Relaxed structures: Mg2AlSn

In Mg2AlSn, every Al atom was replaced by Si, Ga or Ge. Each began in the structure of Mg2AlSn, and the atoms and the lattice relaxed within its symmetry.

Mg2AlSn (I4/mmm), relaxed in PBEsol (our DFT code):
{"group": "I4/mmm", "cell": {"a": 4.379, "c": 8.706}, "sites": [["Al", "2a", 0, 0, 0], ["Mg", "4d", 0, 0.5, 0.25], ["Sn", "2b", 0, 0, 0.5]]}

Mg2AlSn (I4/mmm), relaxed in optB86b-vdW (VASP):
{"group": "I4/mmm", "cell": {"a": 4.441, "c": 8.641}, "sites": [["Al", "2a", 0, 0, 0], ["Mg", "4d", 0, 0.5, 0.25], ["Sn", "2b", 0, 0, 0.5]]}

Mg2AlSn (I4/mmm), relaxed in r2SCAN+D3(BJ) (our DFT code):
{"group": "I4/mmm", "cell": {"a": 4.338, "c": 8.676}, "sites": [["Al", "2a", 0, 0, 0], ["Mg", "4d", 0, 0.5, 0.25], ["Sn", "2b", 0, 0, 0.5]]}

Mg2AlSn (I4/mmm), relaxed in SCAN+rVV10 (VASP):
{"group": "I4/mmm", "cell": {"a": 4.379, "c": 8.673}, "sites": [["Al", "2a", 0, 0, 0], ["Mg", "4d", 0, 0.5, 0.25], ["Sn", "2b", 0, 0, 0.5]]}

Mg2AlSn (I4/mmm), relaxed in HSE06 (our DFT code):
{"group": "I4/mmm", "cell": {"a": 4.421, "c": 8.657}, "sites": [["Al", "2a", 0, 0, 0], ["Mg", "4d", 0, 0.5, 0.25], ["Sn", "2b", 0, 0, 0.5]]}

Mg2AlSn (I4/mmm), relaxed in HISS+SOC (our DFT code):
{"group": "I4/mmm", "cell": {"a": 4.404, "c": 8.655}, "sites": [["Al", "2a", 0, 0, 0], ["Mg", "4d", 0, 0.5, 0.25], ["Sn", "2b", 0, 0, 0.5]]}

Mg2AlSn (I4/mmm), relaxed in LDA (SIESTA):
{"group": "I4/mmm", "cell": {"a": 4.349, "c": 8.648}, "sites": [["Al", "2a", 0, 0, 0], ["Mg", "4d", 0, 0.5, 0.25], ["Sn", "2b", 0, 0, 0.5]]}

Mg2SiSn (I4/mmm), unstable to distortion according to a learned potential, relaxed in PBEsol (our DFT code):
{"group": "I4/mmm", "cell": {"a": 4.433, "c": 8.218}, "sites": [["Mg", "4d", 0, 0.5, 0.25], ["Si", "2a", 0, 0, 0], ["Sn", "2b", 0, 0, 0.5]]}

Mg2SiSn (I4/mmm), unstable to distortion according to a learned potential, relaxed in r2SCAN+D3(BJ) (our DFT code):
{"group": "I4/mmm", "cell": {"a": 4.412, "c": 8.189}, "sites": [["Mg", "4d", 0, 0.5, 0.25], ["Si", "2a", 0, 0, 0], ["Sn", "2b", 0, 0, 0.5]]}

Mg2SiSn (I4/mmm), unstable to distortion according to a learned potential, relaxed in SCAN+rVV10 (VASP):
{"group": "I4/mmm", "cell": {"a": 4.436, "c": 8.168}, "sites": [["Mg", "4d", 0, 0.5, 0.25], ["Si", "2a", 0, 0, 0], ["Sn", "2b", 0, 0, 0.5]]}

Mg2SiSn (I4/mmm), unstable to distortion according to a learned potential, relaxed in HSE06 (our DFT code):
{"group": "I4/mmm", "cell": {"a": 4.449, "c": 8.261}, "sites": [["Mg", "4d", 0, 0.5, 0.25], ["Si", "2a", 0, 0, 0], ["Sn", "2b", 0, 0, 0.5]]}

Mg2SiSn (I4/mmm), unstable to distortion according to a learned potential, relaxed in HISS+SOC (our DFT code):
{"group": "I4/mmm", "cell": {"a": 4.425, "c": 8.28}, "sites": [["Mg", "4d", 0, 0.5, 0.25], ["Si", "2a", 0, 0, 0], ["Sn", "2b", 0, 0, 0.5]]}

Mg2SiSn (I4/mmm), unstable to distortion according to a learned potential, relaxed in LDA (SIESTA):
{"group": "I4/mmm", "cell": {"a": 4.406, "c": 8.176}, "sites": [["Mg", "4d", 0, 0.5, 0.25], ["Si", "2a", 0, 0, 0], ["Sn", "2b", 0, 0, 0.5]]}

Mg2GaSn (I4/mmm), relaxed in PBEsol (our DFT code):
{"group": "I4/mmm", "cell": {"a": 4.503, "c": 8.271}, "sites": [["Ga", "2a", 0, 0, 0], ["Mg", "4d", 0, 0.5, 0.25], ["Sn", "2b", 0, 0, 0.5]]}

Mg2GaSn (I4/mmm), relaxed in r2SCAN+D3(BJ) (our DFT code):
{"group": "I4/mmm", "cell": {"a": 4.453, "c": 8.284}, "sites": [["Ga", "2a", 0, 0, 0], ["Mg", "4d", 0, 0.5, 0.25], ["Sn", "2b", 0, 0, 0.5]]}

Mg2GaSn (I4/mmm), relaxed in SCAN+rVV10 (VASP):
{"group": "I4/mmm", "cell": {"a": 4.526, "c": 8.075}, "sites": [["Ga", "2a", 0, 0, 0], ["Mg", "4d", 0, 0.5, 0.25], ["Sn", "2b", 0, 0, 0.5]]}

Mg2GaSn (I4/mmm), relaxed in HSE06 (our DFT code):
{"group": "I4/mmm", "cell": {"a": 4.491, "c": 8.462}, "sites": [["Ga", "2a", 0, 0, 0], ["Mg", "4d", 0, 0.5, 0.25], ["Sn", "2b", 0, 0, 0.5]]}

Mg2GaSn (I4/mmm), relaxed in HISS+SOC (our DFT code):
{"group": "I4/mmm", "cell": {"a": 4.475, "c": 8.443}, "sites": [["Ga", "2a", 0, 0, 0], ["Mg", "4d", 0, 0.5, 0.25], ["Sn", "2b", 0, 0, 0.5]]}

Mg2GaSn (I4/mmm), relaxed in LDA (SIESTA):
{"group": "I4/mmm", "cell": {"a": 4.457, "c": 8.233}, "sites": [["Ga", "2a", 0, 0, 0], ["Mg", "4d", 0, 0.5, 0.25], ["Sn", "2b", 0, 0, 0.5]]}

Mg2GeSn (I4/mmm), relaxed in PBEsol (our DFT code):
{"group": "I4/mmm", "cell": {"a": 4.511, "c": 8.234}, "sites": [["Ge", "2a", 0, 0, 0], ["Mg", "4d", 0, 0.5, 0.25], ["Sn", "2b", 0, 0, 0.5]]}

Mg2GeSn (I4/mmm), relaxed in optB86b-vdW (VASP):
{"group": "I4/mmm", "cell": {"a": 4.561, "c": 8.254}, "sites": [["Ge", "2a", 0, 0, 0], ["Mg", "4d", 0, 0.5, 0.25], ["Sn", "2b", 0, 0, 0.5]]}

Mg2GeSn (I4/mmm), relaxed in r2SCAN+D3(BJ) (our DFT code):
{"group": "I4/mmm", "cell": {"a": 4.479, "c": 8.22}, "sites": [["Ge", "2a", 0, 0, 0], ["Mg", "4d", 0, 0.5, 0.25], ["Sn", "2b", 0, 0, 0.5]]}

Mg2GeSn (I4/mmm), relaxed in SCAN+rVV10 (VASP):
{"group": "I4/mmm", "cell": {"a": 4.503, "c": 8.171}, "sites": [["Ge", "2a", 0, 0, 0], ["Mg", "4d", 0, 0.5, 0.25], ["Sn", "2b", 0, 0, 0.5]]}

Mg2GeSn (I4/mmm), relaxed in HSE06 (our DFT code):
{"group": "I4/mmm", "cell": {"a": 4.524, "c": 8.305}, "sites": [["Ge", "2a", 0, 0, 0], ["Mg", "4d", 0, 0.5, 0.25], ["Sn", "2b", 0, 0, 0.5]]}

Mg2GeSn (I4/mmm), relaxed in HISS+SOC (our DFT code):
{"group": "I4/mmm", "cell": {"a": 4.513, "c": 8.288}, "sites": [["Ge", "2a", 0, 0, 0], ["Mg", "4d", 0, 0.5, 0.25], ["Sn", "2b", 0, 0, 0.5]]}

Mg2GeSn (I4/mmm), relaxed in LDA (SIESTA):
{"group": "I4/mmm", "cell": {"a": 4.48, "c": 8.193}, "sites": [["Ge", "2a", 0, 0, 0], ["Mg", "4d", 0, 0.5, 0.25], ["Sn", "2b", 0, 0, 0.5]]}

Mg2GaSn (I4/mmm), held on the lattice of Mg2AlSn, relaxed in r2SCAN (our DFT code):
{"group": "I4/mmm", "cell": {"a": 4.376, "c": 8.733}, "sites": [["Ga", "2a", 0, 0, 0], ["Mg", "4d", 0, 0.5, 0.25], ["Sn", "2b", 0, 0, 0.5]]}

Mg2GaSn (I4/mmm), held on the lattice of Mg2AlSn, relaxed in PBEsol (our DFT code):
{"group": "I4/mmm", "cell": {"a": 4.379, "c": 8.706}, "sites": [["Ga", "2a", 0, 0, 0], ["Mg", "4d", 0, 0.5, 0.25], ["Sn", "2b", 0, 0, 0.5]]}

Mg2GaSn (I4/mmm), held on the lattice of Mg2AlSn, relaxed in r2SCAN+D3(BJ) (our DFT code):
{"group": "I4/mmm", "cell": {"a": 4.339, "c": 8.673}, "sites": [["Ga", "2a", 0, 0, 0], ["Mg", "4d", 0, 0.5, 0.25], ["Sn", "2b", 0, 0, 0.5]]}

Mg2GaSn (I4/mmm), held on the lattice of Mg2AlSn, relaxed in SCAN+rVV10 (VASP):
{"group": "I4/mmm", "cell": {"a": 4.38, "c": 8.67}, "sites": [["Ga", "2a", 0, 0, 0], ["Mg", "4d", 0, 0.5, 0.25], ["Sn", "2b", 0, 0, 0.5]]}

Mg2GaSn (I4/mmm), held on the lattice of Mg2AlSn, relaxed in HSE06 (our DFT code):
{"group": "I4/mmm", "cell": {"a": 4.421, "c": 8.657}, "sites": [["Ga", "2a", 0, 0, 0], ["Mg", "4d", 0, 0.5, 0.25], ["Sn", "2b", 0, 0, 0.5]]}

Mg2GaSn (I4/mmm), held on the lattice of Mg2AlSn, relaxed in HISS+SOC (our DFT code):
{"group": "I4/mmm", "cell": {"a": 4.403, "c": 8.655}, "sites": [["Ga", "2a", 0, 0, 0], ["Mg", "4d", 0, 0.5, 0.25], ["Sn", "2b", 0, 0, 0.5]]}

Mg2GaSn (I4/mmm), held on the lattice of Mg2AlSn, relaxed in LDA (SIESTA):
{"group": "I4/mmm", "cell": {"a": 4.349, "c": 8.648}, "sites": [["Ga", "2a", 0, 0, 0], ["Mg", "4d", 0, 0.5, 0.25], ["Sn", "2b", 0, 0, 0.5]]}
